Relaxed structures: TiTe

Films of TiTe were cut with (001), (010), (100) or (110) faces. Each has the bulk's composition, and bare surfaces. The in-plane lattice was held at the bulk's, and all atoms relaxed.

TiTe (Pnma), relaxed in LDA (CP2K):
{"group": "Pnma", "cell": {"a": 6.669, "b": 3.692, "c": 6.628}, "sites": [["Te", "4c", 0.2069, 0.25, 0.4202], ["Ti", "4c", 0.0075, 0.25, 0.8144]]}

The (001) surface of TiTe (Pnma), 10.0 Å film, relaxed in r2SCAN (our DFT code):
12
Lattice="6.79 0 0 0 3.7828 0 0 0 21.9529" pbc="T T F"
Te 1.434 0.946 6.167
Ti 2.927 2.837 7.492
Ti 0.194 2.837 8.02
Te 4.915 0.946 8.371
Te 2.021 2.837 10.062
Ti 0.032 0.946 10.365
Ti 3.427 0.946 11.588
Te 5.416 2.837 11.891
Te 1.52 0.946 13.582
Ti 3.589 2.837 13.932
Ti 6.322 2.837 14.461
Te 4.829 0.946 15.786

The (001) surface of TiTe (Pnma), 10.0 Å film, relaxed in PBEsol (our DFT code):
12
Lattice="6.7257 0 0 0 3.6768 0 0 0 21.9529" pbc="T T F"
Te 1.362 0.919 6.247
Ti 2.981 2.758 7.466
Ti 0.171 2.758 8.077
Te 4.832 0.919 8.546
Te 2.019 2.758 10.001
Ti 0.05 0.919 10.456
Ti 3.412 0.919 11.497
Te 5.382 2.758 11.952
Te 1.469 0.919 13.407
Ti 3.534 2.758 13.875
Ti 6.344 2.758 14.487
Te 4.725 0.919 15.706

The (001) surface of TiTe (Pnma), 10.0 Å film, relaxed in LDA (CP2K):
12
Lattice="6.6681 0 0 0 3.6895 0 0 0 21.9529" pbc="T T F"
Te 1.363 0.922 6.286
Ti 2.959 2.767 7.507
Ti 0.165 2.767 8.085
Te 4.803 0.922 8.551
Te 1.982 2.767 10.018
Ti 0.044 0.922 10.483
Ti 3.378 0.922 11.47
Te 5.316 2.767 11.935
Te 1.469 0.922 13.402
Ti 3.499 2.767 13.868
Ti 6.293 2.767 14.446
Te 4.697 0.922 15.667

The (010) surface of TiTe (Pnma), 11.0 Å film, relaxed in r2SCAN (our DFT code):
24
Lattice="6.718 0 0 0 6.79 0 0 0 22.1947" pbc="T T F"
Te 3.022 1.589 6.079
Te 0.337 4.984 6.079
Ti 5.384 0.112 6.885
Ti 4.693 3.507 6.885
Te 6.354 2.08 8.344
Ti 2.212 3.297 8.257
Te 3.723 5.475 8.344
Ti 1.147 6.692 8.257
Ti 5.465 0.079 10.077
Ti 4.612 3.474 10.077
Te 2.825 1.423 10.157
Te 0.534 4.818 10.157
Te 6.184 1.972 12.038
Te 3.893 5.367 12.038
Ti 2.106 3.316 12.118
Ti 1.253 6.711 12.118
Ti 5.571 0.098 13.938
Te 2.995 1.315 13.851
Ti 4.506 3.493 13.938
Te 0.364 4.71 13.851
Ti 2.025 3.283 15.309
Ti 1.334 6.678 15.309
Te 6.381 1.806 16.115
Te 3.696 5.201 16.115

The (010) surface of TiTe (Pnma), 11.0 Å film, relaxed in PBEsol (our DFT code):
24
Lattice="6.6619 0 0 0 6.7257 0 0 0 22.1947" pbc="T T F"
Te 2.942 1.461 6.263
Te 0.389 4.824 6.263
Ti 5.368 0.06 6.949
Ti 4.625 3.423 6.949
Ti 2.14 3.272 8.308
Ti 1.191 6.635 8.308
Te 6.271 2.026 8.426
Te 3.722 5.389 8.426
Ti 5.42 0.066 10.175
Te 2.817 1.382 10.157
Ti 4.573 3.429 10.175
Te 0.514 4.745 10.157
Te 6.148 1.981 12.038
Ti 2.089 3.297 12.02
Te 3.845 5.344 12.038
Ti 1.242 6.66 12.02
Te 2.94 1.336 13.768
Te 0.391 4.699 13.768
Ti 5.47 0.091 13.887
Ti 4.522 3.453 13.887
Ti 2.037 3.302 15.246
Ti 1.294 6.665 15.246
Te 6.273 1.902 15.932
Te 3.72 5.265 15.932

The (010) surface of TiTe (Pnma), 11.0 Å film, relaxed in LDA (CP2K):
24
Lattice="6.63 0 0 0 6.6681 0 0 0 22.1947" pbc="T T F"
Te 2.92 1.445 6.241
Te 0.395 4.779 6.241
Ti 5.326 0.047 6.93
Ti 4.619 3.381 6.93
Ti 2.109 3.24 8.269
Ti 1.206 6.574 8.269
Te 6.225 1.989 8.425
Te 3.72 5.323 8.425
Te 2.79 1.386 10.146
Te 0.525 4.72 10.146
Ti 5.382 0.06 10.173
Ti 4.563 3.394 10.173
Te 6.105 1.948 12.049
Ti 2.067 3.274 12.021
Te 3.84 5.282 12.049
Ti 1.248 6.608 12.021
Te 2.91 1.345 13.77
Te 0.405 4.679 13.77
Ti 5.424 0.094 13.926
Ti 4.521 3.428 13.926
Ti 2.011 3.287 15.265
Ti 1.304 6.621 15.265
Te 6.235 1.889 15.953
Te 3.71 5.223 15.953

The (100) surface of TiTe (Pnma), 10.1 Å film, relaxed in r2SCAN (our DFT code):
12
Lattice="3.7828 0 0 0 6.718 0 0 0 22.4877" pbc="T T F"
Te 0.946 2.824 6.364
Ti 2.837 1.329 7.838
Ti 0.946 5.308 7.905
Te 2.837 3.893 9.306
Te 0.946 0.58 9.785
Ti 0.946 4.629 11.189
Ti 2.837 2.089 11.299
Te 2.837 6.138 12.702
Te 0.946 2.825 13.182
Ti 2.837 1.41 14.583
Ti 0.946 5.389 14.65
Te 2.837 3.894 16.123

The (100) surface of TiTe (Pnma), 10.1 Å film, relaxed in PBEsol (our DFT code):
12
Lattice="3.6768 0 0 0 6.6619 0 0 0 22.4877" pbc="T T F"
Te 0.919 2.807 6.436
Ti 2.758 1.3 7.894
Ti 0.919 5.315 7.913
Te 2.758 3.845 9.296
Te 0.919 0.541 9.836
Ti 0.919 4.591 11.198
Ti 2.758 2.071 11.289
Te 2.758 6.121 12.652
Te 0.919 2.817 13.192
Ti 2.758 1.347 14.575
Ti 0.919 5.362 14.593
Te 2.758 3.855 16.052

The (100) surface of TiTe (Pnma), 10.1 Å film, relaxed in LDA (CP2K):
12
Lattice="3.6895 0 0 0 6.63 0 0 0 22.4877" pbc="T T F"
Te 0.922 2.78 6.469
Ti 2.767 1.315 7.923
Ti 0.922 5.274 7.939
Te 2.767 3.849 9.33
Te 0.922 0.544 9.832
Ti 0.922 4.589 11.205
Ti 2.767 2.041 11.283
Te 2.767 6.086 12.656
Te 0.922 2.781 13.157
Ti 2.767 1.356 14.549
Ti 0.922 5.315 14.565
Te 2.767 3.851 16.019

The (110) surface of TiTe (Pnma), 9.7 Å film, relaxed in r2SCAN (our DFT code):
24
Lattice="7.7724 0 0 0 6.718 0 0 0 22.3915" pbc="T T F"
Te 1.957 0.449 6.249
Ti 7.398 1.214 7.437
Ti 3.086 4.77 7.437
Te 0.608 3.899 7.501
Te 5.062 2.824 7.697
Ti 2.506 2.155 8.594
Ti 6.453 5.465 8.95
Te 3.896 6.282 9.434
Te 0.459 0.613 9.844
Ti 1.683 4.652 9.965
Ti 5.645 1.371 10.355
Te 3.306 2.844 11.232
Te 6.875 3.874 11.16
Ti 4.536 5.347 12.037
Ti 0.725 2.066 12.426
Te 1.949 6.105 12.547
Te 6.284 0.436 12.957
Ti 3.727 1.253 13.442
Ti 7.674 4.563 13.798
Te 5.118 3.894 14.695
Te 1.8 2.819 14.891
Ti 7.095 1.948 14.954
Ti 2.783 5.504 14.954
Te 0.451 6.269 16.143

The (110) surface of TiTe (Pnma), 9.7 Å film, relaxed in PBEsol (our DFT code):
24
Lattice="7.6652 0 0 0 6.6619 0 0 0 22.3915" pbc="T T F"
Te 1.952 0.419 6.39
Ti 7.259 1.188 7.493
Ti 3.058 4.698 7.501
Te 0.573 3.859 7.614
Te 4.984 2.781 7.817
Ti 2.439 2.12 8.714
Ti 6.284 5.408 8.97
Te 3.751 6.241 9.48
Te 0.437 0.545 9.86
Ti 1.593 4.58 10.126
Ti 5.539 1.347 10.364
Te 6.724 3.817 11.131
Te 3.316 2.845 11.26
Ti 4.501 5.315 12.028
Ti 0.782 2.082 12.265
Te 1.938 6.117 12.532
Te 6.289 0.421 12.911
Ti 3.755 1.254 13.422
Ti 7.601 4.542 13.678
Te 5.056 3.881 14.575
Te 1.802 2.803 14.778
Ti 6.982 1.964 14.89
Ti 2.781 5.474 14.899
Te 0.423 6.243 16.001

The (110) surface of TiTe (Pnma), 9.7 Å film, relaxed in LDA (CP2K):
24
Lattice="7.6208 0 0 0 6.63 0 0 0 22.3915" pbc="T T F"
Te 1.981 0.432 6.396
Ti 7.241 1.189 7.493
Ti 3.075 4.706 7.515
Te 0.608 3.844 7.589
Te 4.979 2.777 7.791
Ti 2.465 2.104 8.701
Ti 6.294 5.363 8.956
Te 3.787 6.192 9.51
Te 0.449 0.564 9.854
Ti 1.611 4.575 10.095
Ti 5.529 1.385 10.317
Te 6.707 3.815 11.136
Te 3.275 2.815 11.256
Ti 4.453 5.245 12.075
Ti 0.75 2.055 12.297
Te 1.912 6.066 12.537
Te 6.194 0.438 12.881
Ti 3.687 1.267 13.436
Ti 7.517 4.526 13.691
Te 5.002 3.853 14.6
Te 1.753 2.787 14.803
Ti 6.907 1.924 14.877
Ti 2.741 5.442 14.899
Te 0.38 6.198 15.995
